Relaxed structures: Ba2Pt2Al

Films of Ba2Pt2Al with (10-10) faces were cut to different thicknesses. Each has the bulk's composition, and bare surfaces. Indices refer to the conventional cell of the ordered crystal (R-3m). The in-plane lattice was held at the bulk's, and all atoms relaxed.

Ba2Pt2Al (R-3m), relaxed in PBEsol:
{"group": "R-3m", "cell": {"a": 4.354, "c": 29.631}, "sites": [["Al", "3a", 0, 0, 0], ["Ba", "6c", 0, 0, 0.4215], ["Pt", "6c", 0, 0, 0.3114]]}

The (10-10) surface of Ba2Pt2Al (R-3m), 6.3 Å film, relaxed in PBEsol:
25
Lattice="29.6312 0 0 0 4.3539 0 0 0 18.0274" pbc="T T F"
Ba 22.017 2.177 5.479
Pt 19.24 2.177 6.323
Pt 0.122 2.177 6.592
Ba 26.729 2.177 6.942
Ba 2.123 0 7.076
Al 9.266 2.177 7.236
Al 19.989 0 7.33
Pt 28.644 0 7.971
Pt 9.888 0 8.191
Pt 21.053 2.177 8.417
Ba 6.66 0 8.566
Ba 17.599 2.177 8.839
Al 0 2.177 9.014
Ba 12.033 2.177 9.189
Ba 22.971 0 9.461
Pt 8.578 2.177 9.61
Pt 19.743 0 9.836
Pt 0.987 0 10.056
Al 9.642 0 10.697
Al 20.365 2.177 10.791
Ba 27.508 0 10.951
Ba 2.902 2.177 11.085
Pt 29.51 2.177 11.436
Pt 10.391 2.177 11.705
Ba 7.614 2.177 12.548

The (10-10) surface of Ba2Pt2Al (R-3m), 7.5 Å film, relaxed in PBEsol:
30
Lattice="29.6312 0 0 0 4.3539 0 0 0 19.2843" pbc="T T F"
Ba 27.534 2.177 5.355
Pt 0.838 2.177 5.737
Ba 2.7 0 6.477
Pt 20.095 2.177 6.621
Pt 29.063 0 6.878
Ba 22.97 2.177 7.172
Al 9.8 2.177 7.685
Al 20.232 0 7.855
Al 0.182 2.177 8.115
Ba 17.51 2.177 8.165
Ba 7.101 0 8.718
Pt 10.237 0 8.69
Pt 0.966 0 9.227
Ba 27.196 0 9.345
Pt 20.642 2.177 9.323
Ba 12.312 2.177 9.939
Pt 18.866 0 9.961
Pt 8.911 2.177 10.057
Ba 2.776 2.177 10.566
Pt 29.271 2.177 10.594
Ba 21.998 0 11.12
Al 9.695 0 11.169
Al 19.277 2.177 11.43
Al 0.077 0 11.599
Ba 16.538 0 12.112
Pt 10.446 2.177 12.406
Pt 19.413 0 12.664
Ba 7.177 2.177 12.807
Pt 9.039 0 13.547
Ba 11.974 0 13.929
